Relaxed structures: YN

Films of YN with (110) faces were cut to different thicknesses. Each has the bulk's composition, and bare surfaces. The in-plane lattice was held at the bulk's, and all atoms relaxed.

The (110) surface of YN (Fm-3m), 3.4 Å film, relaxed in PBEsol (VASP):
4
Lattice="4.8551 0 0 0 3.4331 0 0 0 14.7142" pbc="T T F"
Y 2.428 1.717 6.634
N 0 1.717 6.794
N 2.428 0 7.92
Y 0 0 8.08

The (110) surface of YN (Fm-3m), 5.1 Å film, relaxed in PBEsol (VASP):
6
Lattice="4.8551 0 0 0 3.4331 0 0 0 16.4284" pbc="T T F"
N 0 1.717 6.632
Y 2.428 1.717 6.586
Y 0 0 8.214
N 2.428 0 8.214
N 0 1.717 9.796
Y 2.428 1.717 9.842

The (110) surface of YN (Fm-3m), 6.9 Å film, relaxed in PBEsol (VASP):
8
Lattice="4.8551 0 0 0 3.4331 0 0 0 18.1426" pbc="T T F"
Y 2.428 1.717 6.599
N 0 1.717 6.715
N 2.428 0 8.018
Y 0 0 8.11
Y 2.428 1.717 10.033
N 0 1.717 10.125
N 2.428 0 11.428
Y 0 0 11.543

The (110) surface of YN (Fm-3m), 8.6 Å film, relaxed in PBEsol (VASP):
10
Lattice="4.8551 0 0 0 3.4331 0 0 0 19.8568" pbc="T T F"
Y 2.428 1.717 6.603
N 0 1.717 6.665
N 2.428 0 8.12
Y 0 0 8.154
N 0 1.717 9.928
Y 2.428 1.717 9.928
Y 0 0 11.703
N 2.428 0 11.737
N 0 1.717 13.192
Y 2.428 1.717 13.253
